MgCr2SnO6 (R3)

This crystal was built from MnCr2SnO6 (R3) by replacing Mn by Mg.

Structure relaxed by r2SCAN in our DFT code. Relaxed separately: the hybrid HSE06 (our DFT code) and PBEsol (our DFT code).

Computing times, on virtual CPUs of a shared AMD EPYC server
Method | k-points | One run
r2SCAN (our DFT code) | 8×8×8 | 2.1 min on 1 CPU
PBEsol (our DFT code) | 8×8×8 | 92 s on 1 CPU
r2SCAN+rVV10 (our DFT code) | 8×8×8 | 1.8 min on 1 CPU
TASK (VASP) | 8×8×8 | not given
HSE06 (our DFT code) | 8×8×8 | 75 s on 12 CPUs
HISS (our DFT code) | 8×8×8 | 92 s on 12 CPUs
HSE06 (VASP) | 4×4×4 | not given
PBEsol+DMFT (w2dynamics) | 8×8×8 | not given
One run is the wall time to compute the 10-atom cell from scratch, at fixed geometry with those k-points, plus any analysis of its bands, orbitals and charges, which differs between methods. DMFT's k-points and times are for primitive cells, which can have fewer atoms, and one run covers its bands and all the iterations of its loop.

Bulk MgCr2SnO6 was computed with parallel spins. At its relaxed geometry under PBEsol, the lower of two antiparallel starts ends within 15 meV per magnetic atom, so the true order is left open.

{"space_group": "R3 (No. 146, hexagonal axes)", "abc_angstrom": [5.123, 5.123, 13.746], "angles": [90, 90, 120], "sites": [["O", "9b", 0.3101, 0.0172, 0.1177], ["O", "9b", 0.3132, 0.3574, 0.2837], ["Cr", "3a", 0, 0, 0.2149], ["Cr", "3a", 0, 0, 0.7138], ["Mg", "3a", 0, 0, 0.008], ["Sn", "3a", 0, 0, 0.5099]]}

At 0 K, r2SCAN finds no imaginary vibration at the zone centre.

Property | Method and value
Band gap (eV) | r2SCAN gives 2.38, HSE06 gives 4.26, PBEsol gives 1.30
Formation energy (eV/atom) | r2SCAN gives −2.342, HSE06 gives −2.217, PBEsol gives −2.034
Spin moment per atom (μB) | r2SCAN gives 0.60, HSE06 gives 0.60, PBEsol gives 0.60
Volume per atom (Å³) | r2SCAN gives 10.42, HSE06 gives 10.36, PBEsol gives 10.34
Harmonic-mean electron mass (m_e) | r2SCAN gives 1.643, HSE06 gives 1.476

In r2SCAN the valence edge is mainly Cr d and O p; the conduction edge is mainly Cr d. The hybrid HISS in our DFT code disagrees on the band gap, giving 5.58 eV. Dynamical mean-field theory (PBEsol+DMFT in w2dynamics; U = 5.7 eV and J = 0.7 eV on Cr d; a static U of 8 eV on O p) describes the paramagnet at 600 K. Such results depend on U and J, and a gap is typically 0.6 eV off. The paramagnet is an insulator, whose states are 81% Cr d just below the gap and 83% just above. It has a gap of about 2.8 eV and unscreened d moments of up to 2.9 μB.